Orthorhombic NiV2O6 from first principles

This crystal was derived from NiTa2O6 (P42/mnm) by rearranging the Ni and Ta atoms into a pattern of space group Cmmm, then replacing Ta by V.

The geometry is from r2SCAN (VASP, 520 eV cutoff) under symmetry constraints. Single-point runs followed with the hybrid HSE06 (VASP). Values from PBEsol (VASP) follow a separate relaxation.

Computing times, on virtual CPUs of a shared AMD EPYC server
Method | k-points | One run
r2SCAN (VASP) | 7×7×4 | not given
PBEsol (VASP) | 7×7×4 | not given
HSE06 (VASP) | 4×4×2 | not given
PBEsol+DMFT (w2dynamics) | 8×8×4 | 21 min on 16 CPUs
One run is the wall time to compute the 18-atom cell from scratch, at fixed geometry with those k-points, plus any analysis of its bands, orbitals and charges, which differs between methods. DMFT's k-points and times are for primitive cells, which can have fewer atoms, and one run covers its bands and all the iterations of its loop.

A machine-learned potential finds that this structure, once disturbed, distorts and gains at least 26 meV per atom. Bulk NiV2O6 was computed with parallel spins. At its relaxed geometry under PBEsol, one antiparallel start ends about 25 meV per magnetic atom higher, and no other order was tried. That test may not hold for r2SCAN, which finds much larger moments.

Property | Method and value
Band gap (eV) | r2SCAN gives 0.11, HSE06 gives 1.35, PBEsol gives 0.00
Formation energy (eV/atom) | r2SCAN gives −2.180
Spin moment per atom (μB) | r2SCAN gives 0.22, HSE06 gives 0.22, PBEsol gives 0.14
Volume per atom (Å³) | r2SCAN gives 9.68

The r2SCAN gap is so narrow that the bands may be crossed or inverted. Dynamical mean-field theory (PBEsol+DMFT in w2dynamics; U = 8.9 eV and J = 0.93 eV on Ni d; U = 5.8 eV and J = 0.64 eV on V d; a static U of 8 eV on O p) describes the paramagnet at 600 K. Such results depend on U and J, and a gap is typically 0.6 eV off. The paramagnet is an insulator, whose states are 50% Ni and V d just below the gap and 85% just above. It has a gap of about 1.2 eV and unscreened d moments of up to 1.7 μB.

A sample of this composition has been made, with a cell that fits P-1 (Le Bail et al., 1990).

At 0 K, the machine-learned potential SevenNet-0 finds it unstable, with imaginary vibration at the zone centre (down to 199i cm⁻¹).

data_NiV2O6
_symmetry_space_group_name_H-M 'Cmmm'
_symmetry_Int_Tables_number 65
_cell_length_a 6.301
_cell_length_b 6.431
_cell_length_c 8.601
_cell_angle_alpha 90
_cell_angle_beta 90
_cell_angle_gamma 90
loop_
_atom_site_label
_atom_site_fract_x
_atom_site_fract_y
_atom_site_fract_z
O1 0 0.1907 0.1748
O2 0.2985 0 0.3464
O3 0 0.1961 0.5
O4 0.2847 0 0
Ni1 0 0.5 0.1656
V1 0 0 0.3266
V2 0 0.5 0.5
V3 0 0 0